Relaxed structures: Sc2ZrNiCu2Al3

One point defect at a time was put into Sc2ZrNiCu2Al3: Sc-on-Cu antisite; Zr-on-Cu antisite; C interstitial. The perfect cell has 36 atoms. Its lattice was held, and the atoms relaxed.

Sc2ZrNiCu2Al3 (Amm2), relaxed in r2SCAN:
{"group": "Amm2", "cell": {"a": 3.741, "b": 11.698, "c": 6.699}, "sites": [["Al", "2b", 0.5, 0, 0.0387], ["Al", "4e", 0.5, 0.1202, 0.6742], ["Cu", "4e", 0.5, 0.1672, 0.2966], ["Ni", "2a", 0, 0, 0.797], ["Sc", "4d", 0, 0.2044, 0.9998], ["Zr", "2a", 0, 0, 0.3851]]}

Sc2ZrNiCu2Al3 (Amm2), relaxed in PBEsol:
{"group": "Amm2", "cell": {"a": 3.672, "b": 11.694, "c": 6.704}, "sites": [["Al", "2b", 0.5, 0, 0.0413], ["Al", "4e", 0.5, 0.1216, 0.6728], ["Cu", "4e", 0.5, 0.1673, 0.2963], ["Ni", "2a", 0, 0, 0.7969], ["Sc", "4d", 0, 0.2041, 0.9997], ["Zr", "2a", 0, 0, 0.3859]]}

A neutral Sc-on-Cu antisite in Sc2ZrNiCu2Al3 (Amm2), 36-atom cell, relaxed in r2SCAN:
36
Lattice="7.4816 0 0 3.7408 0 -6.699 0 11.6978 0" pbc="T T T"
Sc 3.749 9.271 -6.687
Sc 7.473 9.271 -6.687
Sc 3.875 2.376 -6.609
Sc 7.347 2.376 -6.609
Zr 3.758 5.889 -5.927
Zr 7.464 5.889 -5.927
Cu 9.352 3.845 -5.435
Ni 3.742 11.636 -5.357
Ni 7.48 11.636 -5.357
Cu 5.611 7.803 -5.335
Cu 9.352 7.807 -5.323
Cu 5.611 3.881 -5.242
Al 5.611 1.317 -4.555
Al 9.352 1.378 -4.559
Al 5.611 10.249 -4.518
Al 9.352 10.268 -4.516
Al 5.611 5.834 -3.601
Al 9.352 5.884 -3.632
Sc 3.613 3.535 -3.402
Sc 7.609 3.535 -3.402
Sc 3.747 8.231 -3.352
Sc 7.475 8.231 -3.352
Zr 3.708 11.663 -2.611
Zr 7.514 11.663 -2.611
Cu 1.87 1.966 -1.987
Ni 3.721 5.901 -2.009
Ni 7.501 5.901 -2.009
Cu 1.87 9.714 -1.991
Cu 5.611 9.732 -1.99
Sc 5.611 2.06 -1.929
Al 1.87 4.481 -1.163
Al 1.87 7.259 -1.164
Al 5.611 7.281 -1.154
Al 5.611 4.64 -1.115
Al 1.87 11.656 -0.267
Al 5.611 11.595 -0.233

A neutral Sc-on-Cu antisite in Sc2ZrNiCu2Al3 (Amm2), 36-atom cell, relaxed in PBEsol:
36
Lattice="7.3436 0 0 3.6718 0 -6.7036 0 11.6937 0" pbc="T T T"
Sc 3.682 9.274 -6.688
Sc 7.334 9.274 -6.688
Sc 3.781 2.375 -6.627
Sc 7.234 2.375 -6.627
Zr 3.692 5.886 -5.937
Zr 7.323 5.886 -5.937
Cu 9.179 3.854 -5.418
Ni 3.671 11.631 -5.356
Ni 7.345 11.631 -5.356
Cu 5.508 3.883 -5.261
Cu 5.508 7.803 -5.332
Cu 9.179 7.803 -5.323
Al 5.508 1.343 -4.567
Al 9.179 1.396 -4.542
Al 5.508 10.235 -4.508
Al 9.179 10.245 -4.51
Al 9.179 5.882 -3.653
Al 5.508 5.833 -3.62
Sc 3.558 3.536 -3.399
Sc 7.458 3.536 -3.399
Sc 3.681 8.225 -3.349
Sc 7.334 8.225 -3.349
Zr 3.641 11.66 -2.618
Zr 7.374 11.66 -2.618
Cu 1.836 1.964 -1.988
Sc 5.508 2.033 -1.951
Ni 3.65 5.898 -2.007
Ni 7.365 5.898 -2.007
Cu 1.836 9.714 -1.989
Cu 5.508 9.724 -1.986
Al 1.836 4.454 -1.153
Al 1.836 7.278 -1.155
Al 5.508 4.603 -1.112
Al 5.508 7.285 -1.14
Al 5.508 11.598 -0.251
Al 1.836 11.667 -0.286

A neutral Zr-on-Cu antisite in Sc2ZrNiCu2Al3 (Amm2), 36-atom cell, relaxed in r2SCAN:
36
Lattice="7.4816 0 0 3.7408 0 -6.699 0 11.6978 0" pbc="T T T"
Sc 3.822 2.381 -6.671
Sc 7.401 2.381 -6.671
Sc 3.748 9.266 -6.688
Sc 7.474 9.266 -6.688
Zr 3.756 5.887 -5.915
Zr 7.466 5.887 -5.915
Cu 9.352 3.862 -5.401
Ni 3.74 11.623 -5.358
Ni 7.483 11.623 -5.358
Cu 5.611 3.877 -5.255
Cu 5.611 7.803 -5.327
Cu 9.352 7.805 -5.312
Al 5.611 1.338 -4.62
Al 9.352 1.389 -4.56
Al 5.611 10.252 -4.52
Al 9.352 10.265 -4.509
Al 5.611 5.841 -3.592
Al 9.352 5.878 -3.616
Sc 3.647 3.526 -3.362
Sc 7.575 3.526 -3.362
Sc 3.754 8.236 -3.344
Sc 7.469 8.236 -3.344
Zr 3.714 11.677 -2.615
Zr 7.509 11.677 -2.615
Cu 1.87 1.968 -1.995
Zr 5.611 1.995 -1.991
Ni 3.724 5.912 -1.988
Ni 7.498 5.912 -1.988
Cu 1.87 9.719 -1.992
Cu 5.611 9.75 -1.984
Al 1.87 7.268 -1.154
Al 1.87 4.483 -1.145
Al 5.611 4.598 -1.12
Al 5.611 7.278 -1.146
Al 1.87 11.663 -0.274
Al 5.611 11.605 -0.225

A neutral Zr-on-Cu antisite in Sc2ZrNiCu2Al3 (Amm2), 36-atom cell, relaxed in PBEsol:
36
Lattice="7.3436 0 0 3.6718 0 -6.7036 0 11.6937 0" pbc="T T T"
Sc 3.739 2.375 -6.683
Sc 7.276 2.375 -6.683
Sc 3.682 9.271 -6.689
Sc 7.333 9.271 -6.689
Zr 3.689 5.882 -5.927
Zr 7.326 5.882 -5.927
Cu 9.179 3.867 -5.394
Ni 3.67 11.622 -5.354
Ni 7.345 11.622 -5.354
Cu 5.508 3.883 -5.276
Cu 5.508 7.802 -5.327
Cu 9.179 7.801 -5.315
Al 5.508 1.366 -4.62
Al 9.179 1.408 -4.547
Al 5.508 10.237 -4.507
Al 9.179 10.243 -4.502
Al 5.508 5.841 -3.614
Al 9.179 5.872 -3.637
Sc 3.59 3.522 -3.364
Sc 7.425 3.522 -3.364
Sc 3.684 8.229 -3.342
Sc 7.331 8.229 -3.342
Zr 3.646 11.679 -2.619
Zr 7.37 11.679 -2.619
Cu 1.836 1.967 -1.995
Zr 5.508 1.978 -1.994
Ni 3.655 5.907 -1.992
Ni 7.361 5.907 -1.992
Cu 1.836 9.718 -1.988
Cu 5.508 9.74 -1.981
Al 1.836 4.459 -1.142
Al 5.508 4.571 -1.117
Al 1.836 7.283 -1.148
Al 5.508 7.287 -1.136
Al 1.836 11.669 -0.29
Al 5.508 11.601 -0.238

A neutral C interstitial in Sc2ZrNiCu2Al3 (Amm2), 36-atom cell, relaxed in r2SCAN:
37
Lattice="7.4816 0 0 3.7408 0 -6.699 0 11.6978 0" pbc="T T T"
Sc 3.741 9.27 -6.518
Zr 3.741 5.839 -5.899
Zr 7.482 5.809 -5.924
Ni 7.482 0.038 -5.35
Ni 3.741 0.102 -5.419
Cu 5.621 3.905 -5.33
Cu 9.343 3.905 -5.33
Cu 5.729 7.768 -5.303
Cu 9.234 7.768 -5.303
Al 5.606 1.443 -4.531
Al 9.357 1.443 -4.531
Al 5.737 10.25 -4.467
Al 9.227 10.25 -4.467
C 3.741 10.189 -4.401
Al 5.602 5.842 -3.584
Al 9.361 5.842 -3.584
Sc 3.741 3.474 -3.359
Sc 7.482 3.471 -3.326
Sc 7.482 8.145 -3.263
Sc 3.741 8.271 -3.34
Zr 3.741 11.597 -2.624
Zr 7.482 0.066 -2.533
Cu 1.925 1.963 -2.005
Cu 5.556 1.963 -2.005
Ni 3.741 5.848 -1.96
Ni 7.482 5.821 -1.948
Cu 1.724 9.727 -1.902
Cu 5.758 9.727 -1.902
Al 1.884 4.445 -1.161
Al 5.598 4.445 -1.161
Al 1.872 7.245 -1.131
Al 5.61 7.245 -1.131
Al 1.891 0.03 -0.268
Al 5.59 0.03 -0.268
Sc 3.741 2.407 -0.012
Sc 7.482 2.445 -0.05
Sc 3.741 9.29 -0.04

A neutral C interstitial in Sc2ZrNiCu2Al3 (Amm2), 36-atom cell, relaxed in PBEsol:
37
Lattice="7.3436 0 0 3.6718 0 -6.7036 0 11.6937 0" pbc="T T T"
Sc 7.344 2.398 -6.702
Sc 3.672 9.273 -6.501
Zr 3.672 5.848 -5.912
Zr 7.344 5.801 -5.936
Ni 3.672 0.094 -5.413
Ni 7.344 0.05 -5.358
Cu 5.51 3.902 -5.332
Cu 9.177 3.902 -5.332
Cu 5.647 7.77 -5.308
Cu 9.04 7.77 -5.308
Al 5.495 1.456 -4.525
Al 9.192 1.456 -4.525
Al 5.665 10.229 -4.46
Al 9.023 10.229 -4.46
C 3.672 10.18 -4.404
Al 5.501 5.838 -3.604
Al 9.186 5.838 -3.604
Sc 3.672 3.481 -3.361
Sc 3.672 8.278 -3.35
Sc 7.344 3.466 -3.324
Sc 7.344 8.123 -3.255
Zr 3.672 11.575 -2.636
Zr 7.344 0.087 -2.544
Cu 1.908 1.96 -2.004
Cu 5.435 1.96 -2.004
Ni 3.672 5.848 -1.966
Ni 7.344 5.816 -1.944
Cu 1.664 9.727 -1.907
Cu 5.679 9.727 -1.907
Al 1.85 4.425 -1.153
Al 5.493 4.425 -1.153
Al 1.839 7.26 -1.122
Al 5.505 7.26 -1.122
Al 1.852 0.028 -0.283
Al 5.492 0.028 -0.283
Sc 3.672 9.303 -0.062
Sc 7.344 2.436 -0.046
